Relaxed structures: RbAu3Se2

In RbAu3Se2, every Au atom was replaced by K or In. Each began in the structure of RbAu3Se2, and the atoms and the lattice relaxed within its symmetry.

RbAu3Se2 (P-3m1), relaxed in r2SCAN (VASP):
{"group": "P-3m1", "cell": {"a": 6.169, "c": 5.402}, "sites": [["Au", "3e", 0, 0.5, 0], ["Rb", "1b", 0, 0, 0.5], ["Se", "2d", "1/3", "2/3", 0.6858]]}

RbIn3Se2 (P6/mmm), unstable to distortion according to a learned potential, relaxed in PBE (VASP):
{"group": "P6/mmm", "cell": {"a": 6.645, "c": 4.835}, "sites": [["In", "3f", 0, 0.5, 0], ["Rb", "1b", 0, 0, 0.5], ["Se", "2d", "1/3", "2/3", 0.5]]}

RbIn3Se2 (P6/mmm), unstable to distortion according to a learned potential, relaxed in r2SCAN (VASP):
{"group": "P6/mmm", "cell": {"a": 6.507, "c": 4.816}, "sites": [["In", "3f", 0, 0.5, 0], ["Rb", "1b", 0, 0, 0.5], ["Se", "2d", "1/3", "2/3", 0.5]]}

RbIn3Se2 (P-3m1), held on the lattice of RbAu3Se2, relaxed in PBEsol (GPAW):
{"group": "P-3m1", "cell": {"a": 6.047, "c": 5.332}, "sites": [["In", "3e", 0, 0.5, 0], ["Rb", "1b", 0, 0, 0.5], ["Se", "2d", "1/3", "2/3", 0.4988]]}
